Relaxed structures: SiGe

In SiGe, one Ge atom in 16 (next to 3 Ge and 1 Si) was replaced by S or As. All runs used one cell of 32 atoms, in which the atoms and the lattice relaxed.

S substituting for Ge (next to 3 Ge and 1 Si) in SiGe (R-3m), 1 in 16, relaxed in PBEsol (GPAW):
{"group": "R3m", "cell": {"a": 7.875, "c": 38.232}, "sites": [["Ge", "3a", 0, 0, 0.0313], ["Ge", "3a", 0, 0, 0.2784], ["Ge", "3a", 0, 0, 0.9676], ["Ge", "9b", 0.0003, 0.5001, 0.968], ["Ge", "9b", 0.0003, 0.5001, 0.279], ["Ge", "9b", 0.0054, 0.5027, 0.7222], ["Ge", "9b", 0.0162, 0.5081, 0.032], ["S", "3a", 0, 0, 0.7227], ["Si", "3a", 0, 0, 0.2146], ["Si", "3a", 0, 0, 0.4695], ["Si", "3a", 0, 0, 0.5309], ["Si", "3a", 0, 0, 0.7824], ["Si", "9b", 0.0007, 0.5003, 0.2161], ["Si", "9b", 0.0023, 0.5011, 0.5303], ["Si", "9b", 0.0025, 0.5012, 0.4687], ["Si", "9b", 0.1668, 0.3335, 0.118]]}

As substituting for Ge (next to 3 Ge and 1 Si) in SiGe (R-3m), 1 in 16, relaxed in PBEsol (GPAW):
{"group": "R3m", "cell": {"a": 7.88, "c": 38.23}, "sites": [["As", "3a", 0, 0, 0.7206], ["Ge", "3a", 0, 0, 0.0314], ["Ge", "3a", 0, 0, 0.2791], ["Ge", "3a", 0, 0, 0.9676], ["Ge", "9b", 0.0044, 0.5022, 0.722], ["Ge", "9b", 0.0089, 0.5045, 0.0318], ["Ge", "9b", 0.167, 0.3339, 0.6121], ["Ge", "9b", 0.1673, 0.3346, 0.301], ["Si", "3a", 0, 0, 0.2158], ["Si", "3a", 0, 0, 0.4695], ["Si", "3a", 0, 0, 0.5308], ["Si", "3a", 0, 0, 0.7841], ["Si", "9b", 0.0002, 0.5001, 0.4691], ["Si", "9b", 0.0006, 0.5003, 0.2159], ["Si", "9b", 0.0006, 0.5003, 0.5307], ["Si", "9b", 0.167, 0.3341, 0.1179]]}
